Relaxed structures: SrVO3

In SrVO3, every Sr atom was replaced by Ba or Pb. Each began in the structure of SrVO3, and the atoms and the lattice relaxed within its symmetry.

SrVO3 (P21/m), spin-polarized, relaxed in PBEsol (our DFT code):
{"group": "P2_1/m", "cell": {"a": 5.811, "b": 3.961, "c": 6.921, "beta": 110.84}, "sites": [["O", "2e", 0.2056, 0.25, 0.1661], ["O", "2e", 0.2062, 0.75, 0.6419], ["O", "2e", 0.48, 0.25, 0.8832], ["Sr", "2e", 0.0136, 0.75, 0.2634], ["V", "2e", 0.4979, 0.75, 0.8393]]}

SrVO3 (P21/m), spin-polarized, relaxed in BEEF-vdW (VASP):
{"group": "P2_1/m", "cell": {"a": 5.93, "b": 4.051, "c": 7.037, "beta": 110.77}, "sites": [["O", "2e", 0.2088, 0.75, 0.6437], ["O", "2e", 0.209, 0.25, 0.1673], ["O", "2e", 0.4812, 0.25, 0.8839], ["Sr", "2e", 0.0155, 0.75, 0.2637], ["V", "2e", 0.4975, 0.75, 0.8393]]}

BaVO3 (P21/m), spin-polarized, relaxed in PBEsol (our DFT code):
{"group": "P2_1/m", "cell": {"a": 6.051, "b": 4.053, "c": 7.408, "beta": 113.35}, "sites": [["Ba", "2e", 0.0348, 0.75, 0.2672], ["O", "2e", 0.207, 0.75, 0.6548], ["O", "2e", 0.2256, 0.25, 0.1601], ["O", "2e", 0.4792, 0.25, 0.89], ["V", "2e", 0.492, 0.75, 0.8489]]}

BaVO3 (P21/m), spin-polarized, relaxed in BEEF-vdW (VASP):
{"group": "P2_1/m", "cell": {"a": 6.169, "b": 4.153, "c": 7.511, "beta": 113.16}, "sites": [["Ba", "2e", 0.0365, 0.75, 0.2675], ["O", "2e", 0.2087, 0.75, 0.657], ["O", "2e", 0.2291, 0.25, 0.1622], ["O", "2e", 0.4802, 0.25, 0.8905], ["V", "2e", 0.4915, 0.75, 0.8486]]}

BaVO3 (P21/m), spin-polarized, relaxed in r2SCAN (our DFT code):
{"group": "P2_1/m", "cell": {"a": 6.089, "b": 4.099, "c": 7.443, "beta": 113.23}, "sites": [["Ba", "2e", 0.0384, 0.75, 0.2674], ["O", "2e", 0.2087, 0.75, 0.6578], ["O", "2e", 0.227, 0.25, 0.1579], ["O", "2e", 0.4816, 0.25, 0.8897], ["V", "2e", 0.4914, 0.75, 0.85]]}

PbVO3 (P21/m), spin-polarized, relaxed in PBEsol (our DFT code):
{"group": "P2_1/m", "cell": {"a": 6.199, "b": 3.778, "c": 6.544, "beta": 106.86}, "sites": [["O", "2e", 0.1583, 0.75, 0.6372], ["O", "2e", 0.3363, 0.25, 0.305], ["O", "2e", 0.4257, 0.25, 0.8819], ["Pb", "2e", 0.0418, 0.75, 0.2733], ["V", "2e", 0.4594, 0.75, 0.8126]]}

PbVO3 (P21/m), spin-polarized, relaxed in BEEF-vdW (VASP):
{"group": "P2_1/m", "cell": {"a": 6.37, "b": 3.888, "c": 7.029, "beta": 110.03}, "sites": [["O", "2e", 0.1601, 0.75, 0.6398], ["O", "2e", 0.3337, 0.25, 0.2785], ["O", "2e", 0.4254, 0.25, 0.8838], ["Pb", "2e", 0.0367, 0.75, 0.2864], ["V", "2e", 0.4639, 0.75, 0.8223]]}

PbVO3 (P21/m), spin-polarized, relaxed in r2SCAN (our DFT code):
{"group": "P2_1/m", "cell": {"a": 6.231, "b": 3.812, "c": 6.524, "beta": 106.77}, "sites": [["O", "2e", 0.1551, 0.75, 0.637], ["O", "2e", 0.3418, 0.25, 0.3091], ["O", "2e", 0.4222, 0.25, 0.8812], ["Pb", "2e", 0.0402, 0.75, 0.2741], ["V", "2e", 0.4589, 0.75, 0.8119]]}

BaVO3 (P21/m), held on the lattice of SrVO3, spin-polarized, relaxed in PBEsol (our DFT code):
{"group": "P2_1/m", "cell": {"a": 5.811, "b": 3.961, "c": 6.921, "beta": 110.84}, "sites": [["Ba", "2e", 0.0288, 0.75, 0.2624], ["O", "2e", 0.2065, 0.25, 0.1555], ["O", "2e", 0.2156, 0.75, 0.646], ["O", "2e", 0.4915, 0.25, 0.8826], ["V", "2e", 0.497, 0.75, 0.845]]}

BaVO3 (P21/m), held on the lattice of SrVO3, spin-polarized, relaxed in BEEF-vdW (VASP):
{"group": "P2_1/m", "cell": {"a": 5.93, "b": 4.051, "c": 7.038, "beta": 110.77}, "sites": [["Ba", "2e", 0.0288, 0.75, 0.2622], ["O", "2e", 0.2102, 0.25, 0.1587], ["O", "2e", 0.2177, 0.75, 0.6471], ["O", "2e", 0.4929, 0.25, 0.8844], ["V", "2e", 0.4969, 0.75, 0.8441]]}

BaVO3 (P21/m), held on the lattice of SrVO3, spin-polarized, relaxed in r2SCAN (our DFT code):
{"group": "P2_1/m", "cell": {"a": 5.835, "b": 4.002, "c": 6.916, "beta": 110.5}, "sites": [["Ba", "2e", 0.0299, 0.75, 0.2626], ["O", "2e", 0.2079, 0.25, 0.1563], ["O", "2e", 0.2176, 0.75, 0.6478], ["O", "2e", 0.4945, 0.25, 0.8826], ["V", "2e", 0.4973, 0.75, 0.8449]]}
